Relaxed structures: Cd2Hg2SeTe3

In Cd2Hg2SeTe3, every Hg atom was replaced by Zn or Pb. Each began in the structure of Cd2Hg2SeTe3, and the atoms and the lattice relaxed within its symmetry.

Cd2Hg2SeTe3 (Fmm2), relaxed in HSE06 (VASP):
{"group": "Fmm2", "cell": {"a": 9.141, "b": 9.158, "c": 12.9}, "sites": [["Cd", "8c", 0, 0.2375, 0.2544], ["Hg", "8d", 0.2428, 0, 0.4966], ["Se", "4a", 0, 0, 0.3752], ["Te", "4a", 0, 0, 0.8729], ["Te", "8b", 0.25, 0.25, 0.125]]}

Cd2Hg2SeTe3 (Fmm2), relaxed in PBEsol (VASP):
{"group": "Fmm2", "cell": {"a": 9.065, "b": 9.08, "c": 12.786}, "sites": [["Cd", "8c", 0, 0.2374, 0.2544], ["Hg", "8d", 0.2427, 0, 0.4964], ["Se", "4a", 0, 0, 0.375], ["Te", "4a", 0, 0, 0.8725], ["Te", "8b", 0.25, 0.25, 0.1255]]}

Cd2Zn2SeTe3 (Fmm2), relaxed in HSE06 (VASP):
{"group": "Fmm2", "cell": {"a": 8.778, "b": 8.822, "c": 12.563}, "sites": [["Cd", "8c", 0, 0.2391, 0.2546], ["Se", "4a", 0, 0, 0.3853], ["Te", "4a", 0, 0, 0.8841], ["Te", "8b", 0.25, 0.25, 0.1147], ["Zn", "8d", 0.238, 0, 0.4959]]}

Cd2Zn2SeTe3 (Fmm2), relaxed in PBEsol (VASP):
{"group": "Fmm2", "cell": {"a": 8.68, "b": 8.725, "c": 12.436}, "sites": [["Cd", "8c", 0, 0.2389, 0.2546], ["Se", "4a", 0, 0, 0.3859], ["Te", "4a", 0, 0, 0.8845], ["Te", "8b", 0.25, 0.25, 0.1142], ["Zn", "8d", 0.2381, 0, 0.4959]]}

Cd2Zn2SeTe3 (Fmm2), relaxed in r2SCAN (VASP):
{"group": "Fmm2", "cell": {"a": 8.744, "b": 8.792, "c": 12.555}, "sites": [["Cd", "8c", 0, 0.2386, 0.2547], ["Se", "4a", 0, 0, 0.3863], ["Te", "4a", 0, 0, 0.8844], ["Te", "8b", 0.25, 0.25, 0.114], ["Zn", "8d", 0.238, 0, 0.4959]]}

Cd2Pb2SeTe3 (Fmm2), unstable to distortion according to a learned potential, relaxed in PBEsol (VASP):
{"group": "Fmm2", "cell": {"a": 9.181, "b": 9.561, "c": 13.922}, "sites": [["Cd", "8d", 0.2422, 0, 0.7474], ["Pb", "8c", 0, 0.2349, 0.5062], ["Se", "4a", 0, 0, 0.6449], ["Te", "4a", 0, 0, 0.134], ["Te", "8b", 0.25, 0.25, 0.3569]]}

Cd2Pb2SeTe3 (Fmm2), unstable to distortion according to a learned potential, relaxed in r2SCAN (VASP):
{"group": "Fmm2", "cell": {"a": 9.275, "b": 9.644, "c": 14.073}, "sites": [["Cd", "8d", 0.2422, 0, 0.7473], ["Pb", "8c", 0, 0.2342, 0.5061], ["Se", "4a", 0, 0, 0.6457], ["Te", "4a", 0, 0, 0.133], ["Te", "8b", 0.25, 0.25, 0.3572]]}

Cd2Pb2SeTe3 (Fmm2), held on the lattice of Cd2Hg2SeTe3, relaxed in HSE06 (VASP):
{"group": "Fmm2", "cell": {"a": 9.141, "b": 9.158, "c": 12.9}, "sites": [["Cd", "8c", 0, 0.2362, 0.7568], ["Pb", "8d", 0.2099, 0, 0.4943], ["Se", "4a", 0, 0, 0.3268], ["Te", "4a", 0, 0, 0.8903], ["Te", "8b", 0.25, 0.25, 0.1403]]}

Cd2Pb2SeTe3 (Fmm2), held on the lattice of Cd2Hg2SeTe3, relaxed in PBEsol (VASP):
{"group": "Fmm2", "cell": {"a": 9.065, "b": 9.079, "c": 12.789}, "sites": [["Cd", "8c", 0, 0.2253, 0.7588], ["Pb", "8d", 0.1967, 0, 0.4933], ["Se", "4a", 0, 0, 0.3142], ["Te", "4a", 0, 0, 0.902], ["Te", "8b", 0.25, 0.25, 0.1398]]}

Cd2Pb2SeTe3 (Fmm2), held on the lattice of Cd2Hg2SeTe3, relaxed in r2SCAN (VASP):
{"group": "Fmm2", "cell": {"a": 9.15, "b": 9.164, "c": 12.899}, "sites": [["Cd", "8c", 0, 0.2331, 0.7575], ["Pb", "8d", 0.2059, 0, 0.4938], ["Se", "4a", 0, 0, 0.3227], ["Te", "4a", 0, 0, 0.8938], ["Te", "8b", 0.25, 0.25, 0.1404]]}
